Relaxed structures: Ni2Ge

The amount of Ta in Ni2Ge was varied, by putting it in place of one Ge atom in cells of 36, 18 and 12 atoms. In each cell the atoms and the lattice relaxed.

Ta substituting for Ge in Ni2Ge (P63/mmc), 8.33% Ta, relaxed in r2SCAN (our DFT code):
{"group": "P-62m", "cell": {"a": 6.937, "c": 10.051}, "sites": [["Ge", "1a", 0, 0, 0], ["Ge", "2c", "1/3", "2/3", 0], ["Ge", "2d", "1/3", "2/3", 0.5], ["Ge", "6i", 0, 0.3306, 0.2516], ["Ni", "2e", 0, 0, 0.2388], ["Ni", "3f", 0, 0.3323, 0], ["Ni", "3g", 0, 0.3487, 0.5], ["Ni", "4h", "1/3", "2/3", 0.2515], ["Ni", "6i", 0, 0.6619, 0.1251], ["Ni", "6i", 0, 0.6749, 0.3756], ["Ta", "1b", 0, 0, 0.5]]}

Ta substituting for Ge in Ni2Ge (P63/mmc), 8.33% Ta, relaxed in PBEsol (our DFT code):
{"group": "P-62m", "cell": {"a": 6.924, "c": 10.012}, "sites": [["Ge", "1a", 0, 0, 0], ["Ge", "2c", "1/3", "2/3", 0], ["Ge", "2d", "1/3", "2/3", 0.5], ["Ge", "6i", 0, 0.331, 0.2512], ["Ni", "2e", 0, 0, 0.2397], ["Ni", "3f", 0, 0.3324, 0], ["Ni", "3g", 0, 0.3484, 0.5], ["Ni", "4h", "1/3", "2/3", 0.2515], ["Ni", "6i", 0, 0.6622, 0.1251], ["Ni", "6i", 0, 0.6747, 0.3755], ["Ta", "1b", 0, 0, 0.5]]}

Ta substituting for Ge in Ni2Ge (P63/mmc), 8.33% Ta, relaxed in r2SCAN+SOC (our DFT code):
{"group": "P-62m", "cell": {"a": 6.937, "c": 10.053}, "sites": [["Ge", "1a", 0, 0, 0], ["Ge", "2c", "1/3", "2/3", 0], ["Ge", "2d", "1/3", "2/3", 0.5], ["Ge", "6i", 0, 0.3306, 0.2516], ["Ni", "2e", 0, 0, 0.239], ["Ni", "3f", 0, 0.3323, 0], ["Ni", "3g", 0, 0.3487, 0.5], ["Ni", "4h", "1/3", "2/3", 0.2515], ["Ni", "6i", 0, 0.662, 0.1251], ["Ni", "6i", 0, 0.6749, 0.3756], ["Ta", "1b", 0, 0, 0.5]]}

Ta substituting for Ge in Ni2Ge (P63/mmc), 8.33% Ta, relaxed in HSE06 (our DFT code):
{"group": "P-62m", "cell": {"a": 6.913, "c": 10.082}, "sites": [["Ge", "1a", 0, 0, 0], ["Ge", "2c", "1/3", "2/3", 0], ["Ge", "2d", "1/3", "2/3", 0.5], ["Ge", "6i", 0, 0.3302, 0.2503], ["Ni", "2e", 0, 0, 0.2361], ["Ni", "3f", 0, 0.3323, 0], ["Ni", "3g", 0, 0.3488, 0.5], ["Ni", "4h", "1/3", "2/3", 0.2535], ["Ni", "6i", 0, 0.6605, 0.1256], ["Ni", "6i", 0, 0.6771, 0.3761], ["Ta", "1b", 0, 0, 0.5]]}

Ta substituting for Ge in Ni2Ge (P63/mmc), 16.7% Ta, relaxed in r2SCAN (our DFT code):
{"group": "R32", "cell": {"a": 6.983, "c": 15.035}, "sites": [["Ge", "6c", 0, 0, 0.3395], ["Ge", "9e", 0, 0.3381, 0.5], ["Ni", "3b", 0, 0, 0.5], ["Ni", "6c", 0, 0, 0.1777], ["Ni", "9d", 0, 0.3498, 0], ["Ni", "18f", 0.0069, 0.6817, 0.0831], ["Ta", "3a", 0, 0, 0]]}

Ta substituting for Ge in Ni2Ge (P63/mmc), 16.7% Ta, relaxed in PBEsol (our DFT code):
{"group": "R32", "cell": {"a": 6.968, "c": 14.98}, "sites": [["Ge", "6c", 0, 0, 0.1608], ["Ge", "9d", 0, 0.3374, 0], ["Ni", "3a", 0, 0, 0], ["Ni", "6c", 0, 0, 0.323], ["Ni", "9e", 0, 0.3494, 0.5], ["Ni", "18f", 0.0063, 0.681, 0.5831], ["Ta", "3b", 0, 0, 0.5]]}

Ta substituting for Ge in Ni2Ge (P63/mmc), 16.7% Ta, relaxed in r2SCAN+SOC (our DFT code):
{"group": "R32", "cell": {"a": 6.983, "c": 15.036}, "sites": [["Ge", "6c", 0, 0, 0.1606], ["Ge", "9d", 0, 0.338, 0], ["Ni", "3a", 0, 0, 0], ["Ni", "6c", 0, 0, 0.3225], ["Ni", "9e", 0, 0.3497, 0.5], ["Ni", "18f", 0.0068, 0.6816, 0.5831], ["Ta", "3b", 0, 0, 0.5]]}

Ta substituting for Ge in Ni2Ge (P63/mmc), 16.7% Ta, relaxed in HSE06 (our DFT code):
{"group": "R32", "cell": {"a": 6.959, "c": 15.085}, "sites": [["Ge", "6c", 0, 0, 0.3409], ["Ge", "9e", 0, 0.3393, 0.5], ["Ni", "3b", 0, 0, 0.5], ["Ni", "6c", 0, 0, 0.181], ["Ni", "9d", 0, 0.35, 0], ["Ni", "18f", 0.0089, 0.6853, 0.0831], ["Ta", "3a", 0, 0, 0]]}

Ta substituting for Ge in Ni2Ge (P63/mmc), 25% Ta, relaxed in r2SCAN (our DFT code):
12
Lattice="4.0493 0 0 -2.0247 3.5068 0 0 0 10.0368" pbc="T T T"
Ge 2.037 1.16 1.178
Ni 0.013 2.329 1.291
Ni -2.012 3.498 2.527
Ni 2.037 1.16 3.526
Ta 0.013 2.329 3.999
Ni -2.012 3.498 5.029
Ge 2.037 1.16 6.083
Ni 0.013 2.329 6.502
Ni -2.012 3.498 7.539
Ni 2.037 1.16 8.706
Ge 0.013 2.329 8.893
Ni -2.012 3.498 10.034

Ta substituting for Ge in Ni2Ge (P63/mmc), 25% Ta, relaxed in PBEsol (our DFT code):
12
Lattice="4.0417 0 0 -2.0209 3.5003 0 0 0 9.9962" pbc="T T T"
Ni -2.008 3.491 0.002
Ge 2.034 1.158 1.163
Ni 0.013 2.324 1.294
Ni -2.008 3.491 2.522
Ni 2.034 1.158 3.512
Ta 0.013 2.324 3.972
Ni -2.008 3.491 5.012
Ge 2.034 1.158 6.067
Ni 0.013 2.324 6.468
Ni -2.008 3.491 7.511
Ni 2.034 1.158 8.668
Ge 0.013 2.324 8.855

Ta substituting for Ge in Ni2Ge (P63/mmc), 25% Ta, relaxed in LDA (GPAW):
12
Lattice="4.003 0 0 -2.0015 3.4667 0 0 0 9.895" pbc="T T T"
Ni -1.989 3.458 0.002
Ge 2.014 1.147 1.154
Ni 0.013 2.302 1.274
Ni -1.989 3.458 2.497
Ni 2.014 1.147 3.479
Ta 0.013 2.302 3.926
Ni -1.989 3.458 4.962
Ge 2.014 1.147 6.016
Ni 0.013 2.302 6.4
Ni -1.989 3.458 7.434
Ni 2.014 1.147 8.583
Ge 0.013 2.302 8.762

Ta substituting for Ge in Ni2Ge (P63/mmc), 25% Ta, relaxed in r2SCAN+SOC (our DFT code):
12
Lattice="4.049 0 0 -2.0245 3.5065 0 0 0 10.0383" pbc="T T T"
Ge 2.037 1.16 1.178
Ni 0.013 2.329 1.292
Ni -2.012 3.497 2.528
Ni 2.037 1.16 3.527
Ta 0.013 2.329 3.998
Ni -2.012 3.497 5.029
Ge 2.037 1.16 6.085
Ni 0.013 2.329 6.5
Ni -2.012 3.497 7.54
Ni 2.037 1.16 8.709
Ge 0.013 2.329 8.892
Ni -2.012 3.497 10.037

Ta substituting for Ge in Ni2Ge (P63/mmc), 25% Ta, relaxed in HISS (our DFT code):
12
Lattice="4.0086 0 0 -2.0043 3.4716 0 0 0 10.0443" pbc="T T T"
Ge 2.017 1.148 1.184
Ni 0.013 2.305 1.263
Ni -1.992 3.463 2.53
Ni 2.017 1.148 3.54
Ta 0.013 2.305 4.002
Ni -1.992 3.463 5.014
Ge 2.017 1.148 6.134
Ni 0.013 2.305 6.506
Ni -1.992 3.463 7.513
Ni 2.017 1.148 8.733
Ge 0.013 2.305 8.901
Ni -1.992 3.463 10.034

Ta substituting for Ge in Ni2Ge (P63/mmc), 25% Ta, relaxed in HSE06 (our DFT code):
12
Lattice="4.032 0 0 -2.016 3.4918 0 0 0 10.0945" pbc="T T T"
Ge 2.029 1.155 1.187
Ni 0.013 2.319 1.28
Ni -2.003 3.483 2.55
Ni 2.029 1.155 3.551
Ta 0.013 2.319 4.025
Ni -2.003 3.483 5.039
Ge 2.029 1.155 6.152
Ni 0.013 2.319 6.542
Ni -2.003 3.483 7.553
Ni 2.029 1.155 8.772
Ge 0.013 2.319 8.948
Ni -2.003 3.483 10.086
